Relaxed structures: CrIr2Zn

Films of CrIr2Zn with (110) faces were cut to different thicknesses. Each has the bulk's composition, and bare surfaces. The in-plane lattice was held at the bulk's, and all atoms relaxed.

CrIr2Zn (P4/mmm), relaxed in PBEsol:
{"group": "P4/mmm", "cell": {"a": 2.721, "c": 7.094}, "sites": [["Cr", "1a", 0, 0, 0], ["Ir", "2h", 0.5, 0.5, 0.2366], ["Zn", "1b", 0, 0, 0.5]]}

The (110) surface of CrIr2Zn (P4/mmm), 3.8 Å film, relaxed in PBEsol:
8
Lattice="7.0943 0 0 0 3.8486 0 0 0 14.9243" pbc="T T F"
Zn 3.547 1.924 6.38
Ir 1.705 0 6.538
Ir 5.39 0 6.538
Cr 0 1.924 6.726
Cr 0 0 8.198
Ir 1.705 1.924 8.386
Ir 5.39 1.924 8.386
Zn 3.547 0 8.545

The (110) surface of CrIr2Zn (P4/mmm), 5.8 Å film, spin-polarized, relaxed in PBEsol (doubtful):
12
Lattice="7.0943 0 0 0 3.8486 0 0 0 16.8486" pbc="T T F"
Zn 3.547 1.924 6.256
Ir 1.726 0 6.56
Ir 5.368 0 6.56
Cr 0 1.924 6.693
Cr 0 0 8.424
Zn 3.547 0 8.424
Ir 1.732 1.924 8.424
Ir 5.362 1.924 8.424
Cr 0 1.924 10.156
Ir 1.726 0 10.289
Ir 5.368 0 10.289
Zn 3.547 1.924 10.593

The (110) surface of CrIr2Zn (P4/mmm), 7.7 Å film, relaxed in PBEsol:
16
Lattice="7.0943 0 0 0 3.8486 0 0 0 18.7729" pbc="T T F"
Zn 3.547 1.924 6.281
Ir 1.512 0 6.502
Ir 5.582 0 6.502
Cr 0 1.924 6.867
Zn 3.547 0 8.203
Ir 1.786 1.924 8.439
Ir 5.308 1.924 8.439
Cr 0 0 8.495
Ir 1.786 0 10.334
Ir 5.308 0 10.334
Cr 0 1.924 10.278
Zn 3.547 1.924 10.57
Cr 0 0 11.906
Ir 1.512 1.924 12.271
Ir 5.582 1.924 12.271
Zn 3.547 0 12.492

The (110) surface of CrIr2Zn (P4/mmm), 9.6 Å film, relaxed in PBEsol:
20
Lattice="7.0943 0 0 0 3.8486 0 0 0 20.6972" pbc="T T F"
Zn 3.547 1.924 6.314
Ir 1.518 0 6.502
Ir 5.576 0 6.502
Cr 0 1.924 6.816
Zn 3.547 0 8.231
Ir 1.731 1.924 8.435
Ir 5.364 1.924 8.435
Cr 0 0 8.531
Ir 1.751 0 10.349
Ir 5.343 0 10.349
Cr 0 1.924 10.349
Zn 3.547 1.924 10.349
Cr 0 0 12.166
Ir 1.731 1.924 12.262
Ir 5.364 1.924 12.262
Zn 3.547 0 12.466
Cr 0 1.924 13.881
Ir 1.518 0 14.195
Ir 5.576 0 14.195
Zn 3.547 1.924 14.383
